Relaxed structures: Ti3Co2

Films of Ti3Co2 with (110) faces were cut to different thicknesses. Each has the bulk's composition, and bare surfaces. The in-plane lattice was held at the bulk's, and all atoms relaxed.

The (110) surface of Ti3Co2 (P4/mmm), 4.2 Å film, spin-polarized, relaxed in r2SCAN (doubtful):
20
Lattice="15.8241 0 0 0 4.2161 0 0 0 15.082" pbc="T T F"
Ti 0 2.108 6.453
Ti 2.939 2.108 6.452
Ti 5.894 2.108 6.524
Ti 9.93 2.108 6.524
Ti 12.885 2.108 6.452
Co 1.481 0 6.734
Co 4.444 0 6.731
Ti 7.912 0 6.702
Co 11.38 0 6.731
Co 14.343 0 6.734
Co 1.481 2.108 8.348
Co 14.343 2.108 8.348
Co 4.444 2.108 8.351
Ti 7.912 2.108 8.38
Co 11.38 2.108 8.351
Ti 0 0 8.629
Ti 2.939 0 8.629
Ti 5.894 0 8.558
Ti 9.93 0 8.558
Ti 12.885 0 8.629

The (110) surface of Ti3Co2 (P4/mmm), 4.2 Å film, spin-polarized, relaxed in PBEsol:
20
Lattice="15.4638 0 0 0 4.1641 0 0 0 15.082" pbc="T T F"
Ti 0 2.082 6.458
Ti 2.878 2.082 6.461
Ti 5.767 2.082 6.521
Ti 9.696 2.082 6.521
Ti 12.585 2.082 6.461
Ti 7.732 0 6.716
Co 1.444 0 6.752
Co 4.342 0 6.755
Co 11.122 0 6.755
Co 14.02 0 6.752
Co 1.444 2.082 8.33
Co 4.342 2.082 8.327
Co 11.122 2.082 8.327
Co 14.02 2.082 8.33
Ti 7.732 2.082 8.366
Ti 0 0 8.624
Ti 2.878 0 8.621
Ti 5.767 0 8.561
Ti 9.696 0 8.561
Ti 12.585 0 8.621

The (110) surface of Ti3Co2 (P4/mmm), 6.2 Å film, spin-polarized, relaxed in r2SCAN (doubtful):
30
Lattice="15.8241 0 0 0 4.2161 0 0 0 17.1639" pbc="T T F"
Ti 0 2.108 6.407
Ti 2.918 2.108 6.401
Ti 12.906 2.108 6.401
Ti 5.843 2.108 6.536
Ti 9.981 2.108 6.536
Co 1.488 0 6.679
Co 4.472 0 6.659
Ti 7.912 0 6.659
Co 11.352 0 6.659
Co 14.336 0 6.679
Ti 0 0 8.582
Ti 2.964 0 8.582
Ti 5.991 0 8.582
Ti 9.833 0 8.582
Ti 12.86 0 8.582
Co 1.49 2.108 8.582
Co 4.437 2.108 8.582
Ti 7.912 2.108 8.582
Co 11.388 2.108 8.582
Co 14.334 2.108 8.582
Co 1.488 0 10.485
Co 4.472 0 10.505
Ti 7.912 0 10.505
Co 11.352 0 10.505
Co 14.336 0 10.485
Ti 5.843 2.108 10.628
Ti 9.981 2.108 10.628
Ti 0 2.108 10.757
Ti 2.918 2.108 10.763
Ti 12.906 2.108 10.763

The (110) surface of Ti3Co2 (P4/mmm), 6.2 Å film, spin-polarized, relaxed in PBEsol:
30
Lattice="15.4638 0 0 0 4.1641 0 0 0 17.1639" pbc="T T F"
Ti 0 2.082 6.415
Ti 2.845 2.082 6.406
Ti 12.618 2.082 6.406
Ti 5.667 2.082 6.592
Ti 9.797 2.082 6.592
Co 1.431 0 6.691
Co 4.309 0 6.711
Ti 7.732 0 6.701
Co 11.154 0 6.711
Co 14.033 0 6.691
Ti 0 0 8.582
Ti 2.862 0 8.582
Ti 5.824 0 8.582
Ti 9.64 0 8.582
Ti 12.602 0 8.582
Co 1.415 2.082 8.582
Co 4.217 2.082 8.582
Ti 7.732 2.082 8.582
Co 11.247 2.082 8.582
Co 14.049 2.082 8.582
Co 1.431 0 10.473
Co 4.309 0 10.453
Ti 7.732 0 10.463
Co 11.154 0 10.453
Co 14.033 0 10.473
Ti 5.667 2.082 10.571
Ti 9.797 2.082 10.571
Ti 0 2.082 10.749
Ti 2.845 2.082 10.758
Ti 12.618 2.082 10.758

The (110) surface of Ti3Co2 (P4/mmm), 8.3 Å film, spin-polarized, relaxed in r2SCAN (doubtful):
40
Lattice="15.8241 0 0 0 4.2161 0 0 0 19.2459" pbc="T T F"
Ti 0 2.108 6.402
Ti 2.955 2.108 6.411
Ti 12.869 2.108 6.411
Ti 7.912 0 6.516
Ti 5.869 2.108 6.468
Ti 9.956 2.108 6.468
Co 1.497 0 6.695
Co 4.486 0 6.675
Co 11.339 0 6.675
Co 14.327 0 6.695
Ti 7.912 2.108 8.367
Ti 6.074 0 8.543
Ti 9.751 0 8.543
Co 1.502 2.108 8.542
Co 4.495 2.108 8.542
Co 11.33 2.108 8.542
Co 14.322 2.108 8.542
Ti 0 0 8.56
Ti 3.011 0 8.569
Ti 12.813 0 8.569
Co 1.502 0 10.704
Co 4.495 0 10.704
Co 11.33 0 10.704
Co 14.322 0 10.704
Ti 0 2.108 10.686
Ti 3.011 2.108 10.677
Ti 6.074 2.108 10.703
Ti 9.751 2.108 10.703
Ti 12.813 2.108 10.677
Ti 7.912 0 10.879
Co 1.497 2.108 12.551
Co 4.486 2.108 12.571
Co 11.339 2.108 12.571
Co 14.327 2.108 12.551
Ti 7.912 2.108 12.73
Ti 0 0 12.844
Ti 2.955 0 12.835
Ti 5.869 0 12.778
Ti 9.956 0 12.778
Ti 12.869 0 12.835

The (110) surface of Ti3Co2 (P4/mmm), 8.3 Å film, spin-polarized, relaxed in PBEsol:
40
Lattice="15.4638 0 0 0 4.1641 0 0 0 19.2459" pbc="T T F"
Ti 0 2.082 6.429
Ti 2.866 2.082 6.423
Ti 12.598 2.082 6.423
Ti 5.696 2.082 6.545
Ti 9.768 2.082 6.545
Ti 7.732 0 6.624
Co 1.448 0 6.731
Co 4.345 0 6.73
Co 11.119 0 6.73
Co 14.015 0 6.731
Co 1.45 2.082 8.541
Co 4.315 2.082 8.542
Ti 7.732 2.082 8.485
Co 11.149 2.082 8.542
Co 14.014 2.082 8.541
Ti 0 0 8.579
Ti 2.92 0 8.578
Ti 5.899 0 8.581
Ti 9.565 0 8.581
Ti 12.544 0 8.578
Co 1.45 0 10.705
Co 4.315 0 10.704
Co 11.149 0 10.704
Co 14.014 0 10.705
Ti 0 2.082 10.667
Ti 2.92 2.082 10.668
Ti 5.899 2.082 10.665
Ti 9.565 2.082 10.665
Ti 12.544 2.082 10.668
Ti 7.732 0 10.761
Co 1.448 2.082 12.515
Co 4.345 2.082 12.516
Co 11.119 2.082 12.516
Co 14.015 2.082 12.515
Ti 7.732 2.082 12.622
Ti 5.696 0 12.701
Ti 9.768 0 12.701
Ti 0 0 12.817
Ti 2.866 0 12.823
Ti 12.598 0 12.823
